CsK3Au2Sb2 (Pm)

This crystal was built from CsRb3Au2Sb2 (Pm) by replacing Rb by K.

How was it computed?
Structure relaxed by r2SCAN in our DFT code. Also run on that structure: the hybrid HSE06 (our DFT code). Relaxed separately: PBEsol (our DFT code) and the machine-learned potential MACE-MPA-0.

Computing times, on virtual CPUs of a shared AMD EPYC server
Method | k-points | One run
r2SCAN (our DFT code) | 4×4×4 | 1.7 min on 1 CPU
PBEsol (our DFT code) | 4×4×4 | 68 s on 1 CPU
r2SCAN+D3(BJ)-ATM (our DFT code) | 4×4×4 | 64 s on 1 CPU
mBEEF (VASP) | 4×4×4 | not given
r2SCAN0 (VASP) | 2×2×2 | not given
HSE06 (our DFT code) | 2×2×2 | 51 s on 1 CPU
MACE-MPA-0 | n/a | under 1 s on 1 CPU
One run is the wall time to compute the 8-atom cell from scratch, at fixed geometry with those k-points, plus any analysis of its bands, orbitals and charges, which differs between methods.

Spin-orbit coupling is left out of the properties listed below, though the crystal holds Sb.

What does the calculation predict?
Property | r2SCAN | HSE06 | PBEsol | MACE-MPA-0
Band gap (eV) | 1.13 | 1.39 | 0.86 | n/a
Formation energy (eV/atom) | −0.611 | n/a | −0.468 | −0.510
Volume per atom (Å³) | 36.26 | n/a | 34.82 | 36.95
Bulk modulus (GPa) | n/a | n/a | 18 | 19
Harmonic-mean electron mass (m_e) | 0.373 | n/a | 0.334 | n/a
Shear modulus (GPa) | n/a | n/a | 7 | 7

In r2SCAN the gap is nearly direct. r2SCAN0 typically makes a semiconductor's gap 0.7 eV too wide. The hybrid r2SCAN0 in the program VASP disagrees on the band gap, giving 2.18 eV. BLYP in the program VASP has no result, as it relaxes the crystal to another structure.

What is known of its stability?
At 0 K, r2SCAN finds no imaginary vibration at the zone centre.

Where are the atoms?
data_CsK3Au2Sb2
_symmetry_space_group_name_H-M 'Pm'
_symmetry_Int_Tables_number 6
_cell_length_a 6.38
_cell_length_b 6.776
_cell_length_c 7.077
_cell_angle_alpha 90
_cell_angle_beta 108.54
_cell_angle_gamma 90
loop_
_atom_site_label
_atom_site_fract_x
_atom_site_fract_y
_atom_site_fract_z
K1 0.3279 0 0.6939
K2 0.034 0.5 0.3084
K3 0.6835 0.5 0.6326
Sb1 0.7341 0 0.4405
Sb2 0.2712 0.5 0.8852
Cs1 0.9804 0 0.0143
Au1 0.5169 0.2582 0.1652